Relaxed structures: MgZnCl4

Sheets with different numbers of (100) layers were taken from layered MgZnCl4, stacked as in the bulk. Indices refer to the conventional cell of the ordered crystal (C2/m). On the hexagonal axes of the simpler crystal in which Mg and Zn aren't told apart, (100) is of the type {0001}. Each sheet stands free in vacuum, and its atoms and in-plane lattice relaxed.

MgZnCl4 (C2/m), relaxed in PBE+D3(BJ) (VASP):
{"group": "C2/m", "cell": {"a": 13.206, "b": 3.584, "c": 12.403, "beta": 118.05}, "sites": [["Cl", "4i", 0.1314, 0, 0.9823], ["Cl", "4i", 0.1316, 0.5, 0.2349], ["Cl", "4i", 0.1318, 0.5, 0.7301], ["Cl", "4i", 0.1328, 0, 0.4831], ["Mg", "4i", 0.2498, 0.5, 0.1263], ["Zn", "4i", 0.2496, 0, 0.3759]]}

A sheet of MgZnCl4 (C2/m), 1 layer, relaxed in PBE+D3(BJ) (VASP):
12
Lattice="3.5849 0 0 0 12.4005 0 0 0 15.7644" pbc="T T F"
Cl 1.792 2.098 6.493
Cl 0 5.166 6.509
Cl 1.792 8.234 6.498
Cl 0 11.366 6.492
Mg 1.792 0.016 7.879
Zn 0 3.115 7.875
Zn 1.792 6.183 7.89
Mg 0 9.281 7.885
Cl 0 1.063 9.266
Cl 1.792 4.131 9.255
Cl 0 7.2 9.271
Cl 1.792 10.332 9.273

A sheet of MgZnCl4 (C2/m), 2 layers, relaxed in PBE+D3(BJ) (VASP):
24
Lattice="3.5829 0 0 0 12.3969 0 0 0 21.5912" pbc="T T F"
Cl 1.791 2.097 6.47
Cl 0 5.163 6.482
Cl 1.791 8.234 6.47
Cl 0 11.364 6.467
Mg 1.791 0.016 7.855
Zn 0 3.113 7.853
Zn 1.791 6.182 7.858
Mg 0 9.279 7.858
Cl 0 1.062 9.238
Cl 1.791 4.132 9.225
Cl 0 7.199 9.237
Cl 1.791 10.329 9.241
Cl 1.791 8.261 12.35
Cl 1.791 2.061 12.366
Cl 0 5.131 12.353
Cl 0 11.391 12.354
Zn 1.791 0.011 13.733
Zn 0 3.08 13.738
Mg 1.791 6.176 13.737
Mg 0 9.31 13.733
Cl 0 1.03 15.109
Cl 1.791 4.096 15.121
Cl 0 7.226 15.124
Cl 1.791 10.356 15.121
